Al2InB3As6 (Cm)

This crystal was modelled from InGaSb2 (R3m) by replacing 66.7% of the In by Al in an ordered pattern, then replacing Ga by B, then replacing Sb by As.

r2SCAN: meta-GGA DFT (our DFT code), gave the structure
HSE06: hybrid DFT (our DFT code), at the r2SCAN geometry
PBEsol: plane-wave DFT (our DFT code), relaxed for itself

Computing times, on virtual CPUs of a shared Intel Xeon (Granite Rapids) server
Method | k-points | One run
r2SCAN (our DFT code) | 6×6×5 | 4.1 min on 2 CPUs
r2SCAN (VASP) | 6×6×5 | not given
PBEsol (our DFT code) | 6×6×5 | 3.9 min on 1 CPU
r2SCAN+rVV10 (VASP) | 6×6×5 | not given
HSE06 (our DFT code) | 3×3×3 | 6.7 min on 2 CPUs
One run is the wall time to compute the 12-atom cell from scratch, at fixed geometry with those k-points, plus any analysis of its bands, orbitals and charges, which differs between methods.

Monoclinic, Cm (No. 8), with a = 6.476 Å, b = 11.219 Å, c = 6.656 Å, β = 108.9°
B 2a (0.667, 0, 0.007), 4b (0.170, 0.1684, 0.008)
Al 4b (0.167, 0.3343, 0.501)
In 2a (0.171, 0, 0.509)
As 4b (0.286, 0.1759, 0.336), 2a (0.764, 0, 0.335), 4b (0.299, 0.3340, 0.898), 2a (0.304, 0, 0.916)

Al has 4 As at 2.35 to 2.50 Å; In has 4 As at 2.51 to 2.56 Å; B has 4 As at 2.06 to 2.27 Å.

Property | r2SCAN | HSE06 | PBEsol
Band gap (eV) | 0.42 | 0.86 | 0.14
Formation energy (eV/atom) | −0.020 | n/a | 0.097
Volume per atom (Å³) | 19.06 | n/a | 18.80
Harmonic-mean electron mass (m_e) | 0.113 | n/a | n/a
Harmonic-mean hole mass (m_e) | 0.19 | n/a | n/a

In r2SCAN the gap is direct in this ordered cell; the valence edge is mainly As p; the conduction edge is mainly B s and As s.

At 0 K, the machine-learned potential PET-OMat-S finds no imaginary vibration at the zone centre.